Crystal record: Mg2YLuAu4Zn4 (P2/m)

Mg2YLuAu4Zn4 was modelled from MgYAu2Zn2 (P-3m1) by making a 1 + 1 superlattice of Y and Lu (11-20) planes.

We optimised the atoms and lattice with plane-wave r2SCAN in VASP, keeping the symmetry. For comparison we relaxed it with PBEsol (VASP) and the machine-learned potential SevenNet-l3i5.

Computing times, on virtual CPUs of a shared Intel Xeon server
Method | k-points | One run
r2SCAN (VASP) | 7×5×4 | not given
r2SCAN (GPAW) | 7×5×4 | 5.5 min on 8 CPUs
PBEsol (VASP) | 7×5×4 | not given
LAK (VASP) | 7×5×4 | not given
MS-PBEl (VASP) | 7×5×4 | not given
SevenNet-l3i5 | n/a | under 1 s on 1 CPU
One run is the wall time to compute the 12-atom cell from scratch, at fixed geometry with those k-points, plus any analysis of its bands, orbitals and charges, which differs between methods.

The density of states is a broadened average over interpolated bands, and can be 20% or more from the value at the Fermi level itself.

{"space_group": "P2/m (No. 10)", "abc_angstrom": [6.488, 4.476, 7.695], "angles": [90, 90.08, 90], "sites": [["Mg", "1d", 0.5, 0, 0], ["Mg", "1h", 0.5, 0.5, 0.5], ["Zn", "2m", 0.2868, 0, 0.6673], ["Zn", "2n", 0.2853, 0.5, 0.1664], ["Lu", "1a", 0, 0, 0], ["Y", "1f", 0, 0.5, 0.5], ["Au", "2m", 0.2683, 0, 0.3314], ["Au", "2n", 0.7344, 0.5, 0.1656]]}

Method | Formation energy (eV/atom) | Volume per atom (Å³) | Bulk modulus (GPa) | Density of states within 0.4 eV of E_F (states/eV per atom)
r2SCAN | −0.597 | 18.62 | n/a | 0.40
PBEsol | −0.555 | 18.20 | n/a | 0.43
SevenNet-l3i5 | −0.558 | 19.44 | 81 | n/a

It has no band gap in r2SCAN.

At 0 K, SevenNet-l3i5 finds it unstable, with imaginary vibration at the zone centre (down to 32i cm⁻¹).